Relaxed structures: Zr3NbN3

Films of Zr3NbN3 were cut with (001), (010) or (110) faces. Each has the bulk's composition, and bare surfaces. Indices refer to the conventional cell of the ordered crystal (Cmcm). The in-plane lattice was held at the bulk's, and all atoms relaxed.

Zr3NbN3 (Cmcm), relaxed in PBEsol:
{"group": "Cmcm", "cell": {"a": 8.823, "b": 8.986, "c": 4.584}, "sites": [["N", "4c", 0, 0.1271, 0.25], ["N", "8g", 0.2462, 0.3753, 0.25], ["Nb", "4c", 0, 0.3675, 0.25], ["Zr", "4c", 0, 0.1201, 0.75], ["Zr", "8g", 0.2459, 0.3752, 0.75]]}

Zr3NbN3 (Cmcm), relaxed in r2SCAN+SOC:
{"group": "Cmcm", "cell": {"a": 8.807, "b": 9.123, "c": 4.632}, "sites": [["N", "4c", 0, 0.1249, 0.25], ["N", "8g", 0.246, 0.375, 0.25], ["Nb", "4c", 0, 0.359, 0.25], ["Zr", "4c", 0, 0.1191, 0.75], ["Zr", "8g", 0.2388, 0.3761, 0.75]]}

The (001) surface of Zr3NbN3 (Cmcm), 9.2 Å film, relaxed in r2SCAN:
28
Lattice="6.3397 -0.055 0 -0.1715 6.3377 0 0 0 19.8755" pbc="T T F"
N 0.743 2.413 6.407
N 0.637 5.544 6.434
N 3.77 5.495 6.407
Zr 5.581 0.69 6.573
Zr 2.368 0.809 6.57
Zr 5.403 3.901 6.57
Nb 2.148 4.061 6.594
N 5.547 0.723 8.741
Nb 3.933 2.308 8.746
N 2.363 0.803 8.766
Zr 0.779 2.43 8.813
N 5.409 3.905 8.766
Zr 0.656 5.526 8.816
Zr 3.753 5.459 8.813
Zr 2.416 0.823 11.063
Zr 5.513 0.757 11.059
N 0.759 2.377 11.11
Zr 5.389 3.852 11.063
Nb 2.235 3.975 11.13
N 3.805 5.48 11.11
N 0.621 5.559 11.135
Nb 4.021 2.222 13.282
Zr 0.765 2.382 13.306
Zr 3.801 5.474 13.306
Zr 0.587 5.593 13.303
N 5.531 0.739 13.441
N 2.399 0.788 13.469
N 5.425 3.87 13.469

The (001) surface of Zr3NbN3 (Cmcm), 9.2 Å film, relaxed in PBEsol:
28
Lattice="6.2966 0.0001 0 -0.1157 6.2956 0 0 0 19.8755" pbc="T T F"
N 0.779 2.391 6.438
N 3.805 5.472 6.438
N 0.7 5.495 6.468
Zr 5.559 0.724 6.6
Zr 2.348 0.78 6.606
Zr 5.445 3.933 6.606
Nb 2.201 4.021 6.641
N 2.362 0.816 8.778
N 5.501 0.781 8.752
Zr 0.766 2.389 8.827
Nb 3.895 2.358 8.754
N 5.409 3.919 8.778
Zr 0.697 5.498 8.828
Zr 3.806 5.486 8.827
Zr 2.375 0.81 11.048
Zr 5.484 0.798 11.048
Zr 5.415 3.907 11.048
N 0.772 2.377 11.097
Nb 2.286 3.937 11.122
N 0.68 5.514 11.123
N 3.819 5.48 11.097
Nb 3.979 2.275 13.235
Zr 0.736 2.362 13.269
Zr 3.833 5.516 13.269
Zr 0.622 5.571 13.275
N 2.376 0.823 13.437
N 5.481 0.801 13.407
N 5.401 3.905 13.437

The (001) surface of Zr3NbN3 (Cmcm), 9.2 Å film, relaxed in r2SCAN+SOC:
28
Lattice="6.3403 -0.054 0 -0.1706 6.3382 0 0 0 19.8755" pbc="T T F"
N 0.745 2.412 6.407
N 0.639 5.543 6.435
N 3.772 5.495 6.407
Zr 5.583 0.69 6.573
Zr 2.369 0.807 6.57
Zr 5.406 3.901 6.57
Nb 2.15 4.06 6.595
N 5.548 0.724 8.74
Nb 3.935 2.307 8.745
N 2.364 0.803 8.766
Zr 0.78 2.431 8.813
N 5.411 3.906 8.766
Zr 0.657 5.526 8.817
Zr 3.754 5.459 8.813
Zr 2.416 0.825 11.062
Zr 5.513 0.758 11.059
N 0.759 2.378 11.11
Zr 5.389 3.854 11.062
Nb 2.234 3.977 11.13
N 3.806 5.481 11.11
N 0.622 5.56 11.135
Nb 4.02 2.224 13.281
Zr 0.764 2.383 13.305
Zr 3.801 5.477 13.305
Zr 0.587 5.595 13.303
N 5.531 0.741 13.44
N 2.398 0.79 13.468
N 5.424 3.873 13.468

The (010) surface of Zr3NbN3 (Cmcm), 9.0 Å film, relaxed in r2SCAN:
28
Lattice="4.6323 0 0 0 8.8045 0 0 0 19.8285" pbc="T T F"
N 3.474 0 6.313
Zr 1.158 0 6.437
N 1.158 2.301 6.402
N 1.158 6.503 6.402
Zr 3.474 2.171 6.585
Zr 3.474 6.634 6.585
Nb 1.158 4.402 6.762
Nb 3.474 0 8.548
Zr 1.158 2.001 8.812
N 3.474 2.173 8.765
N 1.158 4.402 8.789
Zr 3.474 4.402 8.819
N 3.474 6.631 8.765
Zr 1.158 6.803 8.812
Zr 3.474 2.001 11.016
Zr 1.158 4.402 11.009
N 3.474 4.402 11.039
Zr 3.474 6.803 11.016
N 1.158 2.173 11.063
N 1.158 6.631 11.063
Nb 1.158 0 11.28
Nb 3.474 4.402 13.066
Zr 1.158 2.171 13.243
Zr 1.158 6.634 13.243
Zr 3.474 0 13.391
N 3.474 2.301 13.426
N 3.474 6.503 13.426
N 1.158 0 13.516

The (010) surface of Zr3NbN3 (Cmcm), 9.0 Å film, relaxed in PBEsol:
28
Lattice="4.5837 0 0 0 8.8226 0 0 0 19.8285" pbc="T T F"
N 3.438 0 6.38
N 1.146 2.303 6.436
N 1.146 6.52 6.436
Zr 1.146 0 6.486
Zr 3.438 2.158 6.622
Zr 3.438 6.665 6.622
Nb 1.146 4.411 6.789
Nb 3.438 0 8.593
Zr 1.146 2.057 8.821
N 3.438 2.166 8.769
N 1.146 4.411 8.796
Zr 3.438 4.411 8.833
N 3.438 6.657 8.769
Zr 1.146 6.766 8.821
Zr 3.438 2.057 11.008
Zr 1.146 4.411 10.995
N 3.438 4.411 11.033
Zr 3.438 6.766 11.008
N 1.146 2.166 11.059
N 1.146 6.657 11.059
Nb 1.146 0 11.235
Nb 3.438 4.411 13.04
Zr 1.146 2.158 13.207
Zr 1.146 6.665 13.207
Zr 3.438 0 13.342
N 1.146 0 13.449
N 3.438 2.303 13.393
N 3.438 6.52 13.393

The (010) surface of Zr3NbN3 (Cmcm), 9.0 Å film, relaxed in r2SCAN+SOC:
28
Lattice="4.6314 0 0 0 8.8067 0 0 0 19.8285" pbc="T T F"
N 3.474 0 6.312
Zr 1.158 0 6.438
N 1.158 2.302 6.403
N 1.158 6.504 6.403
Zr 3.474 2.17 6.585
Zr 3.474 6.636 6.585
Nb 1.158 4.403 6.76
Nb 3.474 0 8.551
Zr 1.158 2.002 8.812
N 3.474 2.175 8.764
N 1.158 4.403 8.79
Zr 3.474 4.403 8.818
N 3.474 6.632 8.764
Zr 1.158 6.805 8.812
Zr 3.474 2.002 11.017
Zr 1.158 4.403 11.01
N 3.474 4.403 11.039
Zr 3.474 6.805 11.017
N 1.158 2.175 11.064
N 1.158 6.632 11.064
Nb 1.158 0 11.277
Nb 3.474 4.403 13.068
Zr 1.158 2.17 13.244
Zr 1.158 6.636 13.244
Zr 3.474 0 13.391
N 3.474 2.302 13.425
N 3.474 6.504 13.425
N 1.158 0 13.516

The (110) surface of Zr3NbN3 (Cmcm), 12.6 Å film, relaxed in r2SCAN:
28
Lattice="4.6323 0 0 0 6.3397 0 0 0 24.0661" pbc="T T F"
N 3.474 0.978 6.521
Zr 1.158 1.056 6.458
Nb 1.158 4.148 6.735
Zr 3.474 2.606 7.979
Zr 3.474 5.733 7.97
N 1.158 5.814 8.019
N 1.158 2.523 8.057
Zr 1.158 0.977 9.609
N 3.474 0.996 9.63
Zr 1.158 4.168 9.647
N 3.474 4.126 9.704
Zr 3.474 5.755 11.22
Nb 3.474 2.648 11.33
N 1.158 5.738 11.255
Nb 1.158 4.042 12.736
Zr 1.158 0.934 12.846
N 3.474 0.951 12.811
Zr 3.474 2.522 14.419
N 1.158 2.563 14.362
N 1.158 5.694 14.436
Zr 3.474 5.712 14.457
N 3.474 0.875 16.047
N 3.474 4.167 16.009
Zr 1.158 0.957 16.097
Zr 1.158 4.084 16.087
Nb 3.474 2.541 17.331
N 1.158 5.711 17.545
Zr 3.474 5.633 17.608

The (110) surface of Zr3NbN3 (Cmcm), 12.6 Å film, relaxed in PBEsol:
28
Lattice="4.5837 0 0 0 6.2966 0 0 0 24.0661" pbc="T T F"
N 3.438 0.928 6.532
Zr 1.146 0.992 6.525
Nb 1.146 4.081 6.798
Zr 3.438 2.532 8.031
N 1.146 5.716 8.048
Zr 3.438 5.667 8.041
N 1.146 2.471 8.081
Zr 1.146 0.921 9.636
N 3.438 0.959 9.665
Zr 1.146 4.09 9.687
N 3.438 4.064 9.728
Nb 3.438 2.55 11.266
N 1.146 5.668 11.272
Zr 3.438 5.682 11.251
Zr 1.146 0.961 12.815
N 3.438 0.976 12.794
Nb 1.146 4.094 12.8
N 1.146 2.58 14.338
Zr 3.438 2.553 14.379
N 1.146 5.685 14.401
Zr 3.438 5.723 14.43
N 3.438 0.927 16.018
Zr 1.146 0.976 16.025
Zr 1.146 4.112 16.035
N 3.438 4.173 15.985
Nb 3.438 2.563 17.268
N 1.146 5.716 17.534
Zr 3.438 5.652 17.541

The (110) surface of Zr3NbN3 (Cmcm), 12.6 Å film, relaxed in r2SCAN+SOC:
28
Lattice="4.6314 0 0 0 6.3403 0 0 0 24.0661" pbc="T T F"
N 3.474 0.979 6.522
Zr 1.158 1.052 6.46
Nb 1.158 4.146 6.735
Zr 3.474 2.603 7.979
Zr 3.474 5.731 7.969
N 1.158 5.811 8.019
N 1.158 2.52 8.057
Zr 1.158 0.974 9.61
N 3.474 0.994 9.63
Zr 1.158 4.166 9.649
N 3.474 4.126 9.705
Zr 3.474 5.754 11.221
Nb 3.474 2.645 11.328
N 1.158 5.737 11.255
Nb 1.158 4.045 12.739
Zr 1.158 0.936 12.845
N 3.474 0.953 12.811
Zr 3.474 2.524 14.418
N 1.158 2.564 14.361
N 1.158 5.696 14.436
Zr 3.474 5.716 14.456
N 3.474 0.879 16.047
N 3.474 4.17 16.009
Zr 1.158 0.959 16.098
Zr 1.158 4.087 16.087
Nb 3.474 2.544 17.331
N 1.158 5.711 17.544
Zr 3.474 5.638 17.606
